Crystal record: PtTiCuAl3 (Pmm2)

PtTiCuAl3 was built from PtAgCuAl3 (Pmm2; itself made from PtAl2 by substitution) by replacing Ag by Ti.

Method
r2SCAN: meta-GGA DFT (our DFT code), gave the structure
HSE06: hybrid DFT (our DFT code), relaxed for itself

Computing times, on virtual CPUs of a shared AMD EPYC server
Method | k-points | One run
r2SCAN (our DFT code) | 10×10×7 | 93 s on 1 CPU
r2SCAN-L (VASP) | 10×10×7 | not given
r2SCAN+SOC (our DFT code) | 10×10×7 | 2.3 min on 2 CPUs
HSE06 (our DFT code) | 8×8×6 | 2.2 min on 4 CPUs
HISS (our DFT code) | 8×8×6 | 2.2 min on 4 CPUs
One run is the wall time to compute the 6-atom cell from scratch, at fixed geometry with those k-points, plus any analysis of its bands, orbitals and charges, which differs between methods.

The plasma energy is the unscreened one, from the bands' slopes on the Fermi surface, which was sampled on a fine grid of its own, and not on the k-mesh. It is not the plasmon's energy, which is shifted by transitions between bands. Among metals that have been measured, Drude fits to optical data mostly come within 10% of such values for simple and noble metals. They are up to about 40% lower for transition metals and their compounds, and lower still for strongly correlated ones. The mean over directions is a root mean square. Spin-orbit coupling can matter with Pt: in tests on metals with 5d elements, it lowered the plasma energy by 5% typically and 17% at most. The resistivity is only the part that phonons cause in a perfect, ordered crystal, by the Boltzmann equation with harmonic phonons and no thermal expansion. In tests, half of 74 compounds measured 1.1 to 2 times r2SCAN's value, or 1.2 to 2.1 times PBEsol's, in part from their defects. A quarter measured more, carbides often several times as much, and a few about a third less than was computed. Spin-orbit coupling is left out, and can matter with Pt: in tests with Ta, W, Re, Ir and Pt, leaving it out put the resistivity 4 to 36% low. The mean over directions is the inverse of the mean conductivity, and is near a polycrystal's value. HSE06 tends to make a metal's bands too wide and its moments too large, so a GGA is often nearer to measurement.

Structure
The crystal is orthorhombic (Pmm2). Its primitive cell in extended XYZ format, in Å:
6
Lattice="4.0948 0 0 0 4.1305 0 0 0 5.9927" pbc="T T T"
Al 2.047 0 1.448
Al 0 2.065 4.552
Al 0 2.065 1.457
Cu 0 0 0.002
Ti 2.047 0 4.509
Pt 2.047 2.065 3.014

Properties
Property | Method and value
Formation energy (eV/atom) | r2SCAN gives −0.523, HSE06 gives −0.503
Volume per atom (Å³) | r2SCAN gives 16.89, HSE06 gives 16.94
Resistivity from phonons at 300 K (mean over directions), in μΩ cm | r2SCAN gives 25.9
Drude plasma energy (mean over directions), in eV | r2SCAN gives 3.63

It has no band gap in r2SCAN. It has none in HSE06 or HISS either. The force field EAM has no result, as its cell changes shape by over a third as it relaxes.

Stability
At 0 K, r2SCAN finds no imaginary vibration in a supercell of 108 atoms.